Relaxed structures: InAs

The amount of Si in InAs was varied, by putting it in place of one In atom in cells of 32, 16 and 8 atoms. In each cell the atoms and the lattice relaxed.

Si substituting for In in InAs (Fm-3m), 6.25% Si, relaxed in r2SCAN (VASP):
{"group": "Im-3m", "cell": {"a": 11.332}, "sites": [["As", "8c", 0.25, 0.25, 0.25], ["As", "12d", 0, 0.25, 0.5], ["As", "12e", 0, 0, 0.2285], ["In", "6b", 0, 0, 0.5], ["In", "24h", 0, 0.2491, 0.2491], ["Si", "2a", 0, 0, 0]]}

Si substituting for In in InAs (Fm-3m), 6.25% Si, relaxed in PBEsol (VASP):
{"group": "Im-3m", "cell": {"a": 11.274}, "sites": [["As", "8c", 0.25, 0.25, 0.25], ["As", "12d", 0, 0.25, 0.5], ["As", "12e", 0, 0, 0.228], ["In", "6b", 0, 0, 0.5], ["In", "24h", 0, 0.2492, 0.2492], ["Si", "2a", 0, 0, 0]]}

Si substituting for In in InAs (Fm-3m), 12.5% Si, relaxed in r2SCAN (VASP):
{"group": "Fm-3m", "cell": {"a": 11.271}, "sites": [["As", "8c", 0.25, 0.25, 0.25], ["As", "24e", 0, 0, 0.2342], ["In", "4b", 0, 0, 0.5], ["In", "24d", 0, 0.25, 0.25], ["Si", "4a", 0, 0, 0]]}

Si substituting for In in InAs (Fm-3m), 12.5% Si, relaxed in PBEsol (VASP):
{"group": "Fm-3m", "cell": {"a": 11.211}, "sites": [["As", "8c", 0.25, 0.25, 0.25], ["As", "24e", 0, 0, 0.2328], ["In", "4b", 0, 0, 0.5], ["In", "24d", 0, 0.25, 0.25], ["Si", "4a", 0, 0, 0]]}

Si substituting for In in InAs (Fm-3m), 25% Si, relaxed in r2SCAN (VASP):
8
Lattice="-0.0251 0.0251 5.6903 5.6923 -0.0257 -0.0251 -0.0257 5.6923 0.0251" pbc="T T T"
As 2.648 0.022 0.022
As 5.653 3.028 0.022
In -0.002 2.838 2.838
As 2.831 2.844 2.845
In 2.837 5.677 2.838
As 5.654 0.021 3.026
Si 0.296 5.379 5.378
In 2.835 2.84 5.677

Si substituting for In in InAs (Fm-3m), 25% Si, relaxed in PBEsol (VASP):
8
Lattice="-0.0198 0.0198 5.6056 5.6056 -0.0196 -0.0198 -0.0196 5.6056 0.0198" pbc="T T T"
As 0 3.009 0.01
As 2.585 5.595 0.01
In 0.034 2.773 2.773
As 2.833 2.761 2.762
In 2.821 5.561 2.773
As -0.002 0.01 3.009
Si 0.124 5.471 5.47
In 2.823 2.772 5.562
